Relaxed structures: MoSSe

The amount of Br in MoSSe was varied, by putting it in place of one Se atom (site 3 of 4) in cells of 36 and 12 atoms. In each cell the atoms and the lattice relaxed.

Br substituting for Se (site 3 of 4) in MoSSe (P3m1), 8.33% Br, spin-polarized, relaxed in PBE+D3(BJ) (VASP):
{"group": "P31m", "cell": {"a": 5.558, "c": 24.86}, "sites": [["Br", "1a", 0, 0, 0.19], ["Mo", "1a", 0, 0, 0.3786], ["Mo", "1a", 0, 0, 0.8764], ["Mo", "2b", "1/3", "2/3", 0.3786], ["Mo", "2b", "1/3", "2/3", 0.8765], ["Mo", "3c", 0, 0.3333, 0.6272], ["Mo", "3c", 0, 0.3416, 0.1168], ["S", "1a", 0, 0, 0.057], ["S", "2b", "1/3", "2/3", 0.0545], ["S", "3c", 0, 0.3332, 0.9386], ["S", "3c", 0, 0.3334, 0.8142], ["S", "3c", 0, 0.3335, 0.4403], ["Se", "1a", 0, 0, 0.5588], ["Se", "1a", 0, 0, 0.6956], ["Se", "2b", "1/3", "2/3", 0.1875], ["Se", "2b", "1/3", "2/3", 0.5588], ["Se", "2b", "1/3", "2/3", 0.6956], ["Se", "3c", 0, 0.3337, 0.3096]]}

Br substituting for Se (site 3 of 4) in MoSSe (P3m1), 25% Br, relaxed in PBE+D3(BJ) (VASP):
12
Lattice="1.6021 -2.7749 0 1.6021 2.7749 0 0 0 25.2464" pbc="T T T"
S 1.602 -0.925 1.639
Mo 0 0 3.186
S 1.602 -0.925 4.734
Se 0 0 7.685
Mo 1.602 -0.925 9.387
Se 0 0 11.09
S 1.602 -0.925 14.037
Mo 0 0 15.571
Se 1.602 -0.925 17.287
Br 0 0 20.484
Mo 1.602 -0.925 22.435
S 0 0 23.946
